La2RhCuGe4 (Amm2)

The starting structure is a calculated one from the Open Quantum Materials Database.

VASP relaxed the cell in PBEsol, with PBE PAW potentials (Cu, Ge_d, Rh_pv, La), a 500 eV cutoff, Gaussian smearing of 0.1 eV. A copy was also relaxed with the machine-learned potential SevenNet-0.

Computing times, on virtual CPUs of a shared Intel Xeon server
Method | k-points | One run
PBEsol (VASP) | 9×8×8 | 2.5 min on 8 CPUs
r2SCAN (VASP) | 9×8×8 | 4.3 min on 12 CPUs
SevenNet-0 | n/a | under 1 s on 1 CPU
One run is the wall time to compute the 8-atom cell from scratch, at fixed geometry with those k-points, plus any analysis of its bands, orbitals and charges, which differs between methods.

The density of states is a broadened average over interpolated bands, and can be 20% or more from the value at the Fermi level itself.

Property | Method and value
Formation energy (eV/atom) | PBEsol gives −0.798, SevenNet-0 gives −0.784
Volume per atom (Å³) | PBEsol gives 19.85, SevenNet-0 gives 20.65
Bulk modulus (GPa) | SevenNet-0 gives 90
Density of states at E_F (states/eV per atom) | PBEsol gives 0.40

It has no band gap in PBEsol.

At 0 K, SevenNet-0 finds no imaginary vibration in a supercell of 32 atoms.

data_La2RhCuGe4
_symmetry_space_group_name_H-M 'Amm2'
_symmetry_Int_Tables_number 38
_cell_length_a 4.305
_cell_length_b 4.32
_cell_length_c 17.077
_cell_angle_alpha 90
_cell_angle_beta 90
_cell_angle_gamma 90
loop_
_atom_site_label
_atom_site_fract_x
_atom_site_fract_y
_atom_site_fract_z
Cu1 0.5 0 0.4353
Ge1 0 0 0.3623
Ge2 0 0 0.6519
Ge3 0.5 0 0.5731
Ge4 0.5 0 0.8622
Rh1 0 0 0.7932
La1 0 0 0.9997
La2 0.5 0 0.2171